Magnetic moments of Tm2VCo5B2 (P4/mbm)

The starting structure is that of Sc2VIr5B2 (P4/mbm), with Sc replaced by Tm, and Ir replaced by Co.

Method
VASP relaxed the atoms and the lattice in PBE, with PBE PAW potentials (B, V_pv, Co, Tm_3), a 520 eV cutoff, Gaussian smearing of 0.1 eV and 3×3×9 k-points along the computed cell's own vectors. The spins are collinear and spin–orbit coupling is left out, so no moment has an orbital part. An atom's moment is the part within a sphere round it, so the atoms' moments needn't add up to the cell's.

Computing times, on virtual CPUs of a shared Intel Xeon server
Method | k-points | Work | Runs | Total CPU time
PBE (VASP) | 3×3×9 | 1 cell of 20 atoms, relaxed | 5 | 2.8 h
A total includes any relaxation, mostly from another method's geometry, and further runs for band edges, spin states, other properties or references, whose cells and meshes can differ.

The 4f electrons of Tm are frozen in the core, as in Tm³⁺, so no computed moment includes theirs. By Hund's rules the free ion has 7 μB, from spin and orbit together, and a crystal's field can lower that. The PBE formation energy is against the pure elements, each relaxed by the same method, and has no fitted corrections. In a test on known compounds, such values lay typically 0.05 eV per atom from measured enthalpies, and over 0.18 in one case of ten. It doesn't show whether the crystal is stable against other compounds.

Results
Property | Method and value
Net spin moment of the 20-atom cell, without the 4f electrons of Tm | PBE gives 0.00 μB
Formation energy | PBE gives −0.354 eV/atom
Volume | PBE gives 12.04 Å³ per atom

In PBE the state given has no atom with a moment of 0.1 μB or more, and no gap or one of under 0.1 eV. Its spins started with sizes of 2.5 μB on V and 2.5 μB on Co. The crystal was first relaxed from a start with parallel spins, and two other patterns of signs were then tried at that geometry. Both ended with much the same moments as the first. An order that wasn't tried may lie lower. The relaxation kept the symmetry of the atoms and their starting spins. Any distortions of under 0.02 Å were then averaged out.

Structure
The crystal is tetragonal, P4/mbm (No. 127), with a = 8.868 Å, c = 3.062 Å. These and the sites are of the conventional cell, and the computed one has 20 atoms.

Element | Site | Position | Spin moment in PBE, without the 4f electrons of Tm (μB)
B | 4g | 0.1181, 0.3819, 0 | 0.00
V | 2a | 0, 0, 0 | 0.00
Co | 8j | 0.0678, 0.2208, 1/2 | 0.00
Co | 2c | 0, 1/2, 1/2 | 0.00
Tm | 4g | 0.3235, 0.1765, 0 | 0.00